Trigonal Ag2ScAlO4 from first principles

Ag2ScAlO4 was derived from Cu2GaAlO4 (P-3m1; itself made from CuGaO2 by substitution) by replacing Ga by Sc, then replacing Cu by Ag.

Method
We optimised the atoms and lattice with plane-wave PBE in our DFT code, keeping the symmetry. We then ran the hybrid HSE06 (VASP) on the result. For comparison we relaxed it with the machine-learned potential SevenNet-0 and r2SCAN (our DFT code).

Computing times, on virtual CPUs of a shared Intel Xeon (Granite Rapids) server
Method | k-points | One run
PBE (our DFT code) | 9×9×2 | 19 s on 1 CPU
r2SCAN (our DFT code) | 9×9×2 | 15 s on 1 CPU
HSE06 (VASP) | 5×5×1 | not given
SevenNet-0 | n/a | under 1 s on 1 CPU
One run is the wall time to compute the 8-atom cell from scratch, at fixed geometry with those k-points, plus any analysis of its bands, orbitals and charges, which differs between methods.

The HSE06 k-mesh misses a band edge, which was reached by a step of 0.12 eV along the PBE bands.

Structure
{"space_group": "P-3m1 (No. 164)", "abc_angstrom": [3.074, 3.074, 12.459], "angles": [90, 90, 120], "sites": [["O", "2d", 0.3333, 0.6667, 0.4124], ["O", "2d", 0.3333, 0.6667, 0.0738], ["Al", "1a", 0, 0, 0], ["Ag", "2d", 0.3333, 0.6667, 0.244], ["Sc", "1b", 0, 0, 0.5]]}

Sc has 6 O at 2.08 Å; Al has 6 O at 2.00 Å.

Properties
Property | PBE | HSE06 | SevenNet-0 | r2SCAN
Band gap (eV) | 1.56 | 2.92 | n/a | 2.00
Formation energy (eV/atom) | −2.052 | n/a | −2.098 | −2.279
Volume per atom (Å³) | 12.74 | n/a | 12.81 | 12.38
Bulk modulus (GPa) | 134 | n/a | 129 | 150
Harmonic-mean electron mass (m_e) | 0.470 | n/a | n/a | 0.509
Harmonic-mean hole mass (m_e) | n/a | n/a | n/a | 0.81
Shear modulus (GPa) | 45 | n/a | 40 | 46

In PBE the gap is indirect; the valence edge is mainly Ag d and O p.

Stability
At 0 K, PBE finds no imaginary vibration at the zone centre.